Magnetic moments of Co4TiGeO8 (Cm)

The starting structure is that of Ni4TiGeO8 (F-43m), with Ni replaced by Co.

VASP relaxed the atoms and the lattice in PBE+U, with PBE PAW potentials (O, Ti_pv, Co, Ge_d), a 520 eV cutoff, Gaussian smearing of 0.05 eV, U = 3.32 eV on Co d and 5×5×5 k-points along the computed cell's own vectors. r2SCAN was run once at that geometry, with no U, from the same starting spins. The spins are collinear and spin–orbit coupling is left out, so no moment has an orbital part. An atom's moment is the part within a sphere round it, so the atoms' moments needn't add up to the cell's. In a test, such moments on V to Ni lay typically 0.2 to 0.4 μB from measured ordered moments. In a test, a search of spin orders like the one below ended with antiparallel spins for three in four known antiferromagnets, and with parallel ones for seven in eight ferromagnets.

Computing times, on virtual CPUs of a shared server
Method | k-points | Work | Runs | Total CPU time
PBE+U (VASP) | 5×5×5 | 1 cell of 14 atoms, relaxed | 13 | 7 h
r2SCAN (VASP) | 5×5×5 | 1 cell of 14 atoms, fixed geometry | 1 | 1.8 h
A total includes any relaxation, mostly from another method's geometry, and further runs for band edges, spin states, other properties or references, whose cells and meshes can differ.

The relaxed crystal lies within 0.1 Å of the higher symmetry F-43m. In a test of crystals so near a higher symmetry, about one in twenty had stopped over 1 meV per atom short of its minimum. The PBE+U formation energy is against the pure elements, each relaxed by the same method but with no U on Co. It includes the fitted corrections of Wang et al. (2021) that the Materials Project uses: −0.687 eV for each O and −1.638 eV for each Co. In a test on known compounds, such values lay typically 0.05 eV per atom from measured enthalpies, and over 0.18 in one case of ten. It doesn't show whether the crystal is stable against other compounds.

The crystal is monoclinic, Cm (No. 8), with a = 10.340 Å, b = 5.979 Å, c = 5.964 Å, β = 125.1°. These and the sites are of the conventional cell, and the computed one has 14 atoms.

Element | Site | Position | Spin moment in PBE+U (μB) | Spin moment in r2SCAN (μB)
O | 2a | 0.1257, 0, 0.8743 | 0.09 | 0.13
O | 4b | 0.3724, 0.2464, 0.8716 | 0.09 | 0.14
O | 2a | 0.1244, 0, 0.3779 | 0.09 | 0.13
O | 2a | 0.6265, 0, 0.3721 | 0.09 | 0.13
O | 4b | 0.3746, 0.2518, 0.3740 | 0.10 | 0.14
O | 2a | 0.6275, 0, 0.8777 | 0.10 | 0.14
Ti | 2a | 0.9988, 0, 0.9988 | 0.15 | 0.10
Co | 2a | 0.3734, 0, 0.6234 | 2.72 | 2.67
Co | 4b | 0.1256, 0.2487, 0.6254 | 2.72 | 2.67
Co | 2a | 0.3741, 0, 0.1219 | 2.71 | 2.67
Ge | 2a | 0.7505, 0, 0.2492 | 0.04 | 0.03

Property | Method and value
Net spin moment of the 14-atom cell | PBE+U gives 12.00 μB, r2SCAN gives 12.00 μB
Formation energy | PBE+U gives −1.965 eV/atom
Volume | PBE+U gives 10.77 Å³ per atom

In PBE+U the state given has parallel spins, and a gap at the computed k-points. Its spins started with sizes of 0.6 μB on Ti and 4 μB on Co. The crystal was first relaxed from a start with parallel spins, and two other patterns of signs were then tried at that geometry. The first state was taken further. The nearest other had antiparallel spins that cancel, and lay 19 meV per atom of Co above it. An order that wasn't tried may lie lower. While the symmetry was kept, the lowest of these states had partly filled d levels and no gap. So it was relaxed again with no symmetry, which lets the d orbitals fill otherwise. That lowered it by 169 meV per atom, and gave the structure and values here. The orders weren't compared again. Any distortions of under 0.02 Å were then averaged out. The crystal started in the space group F-43m and ended in Cm. That change may belong to this one state at 0 K, and need not be seen in a sample.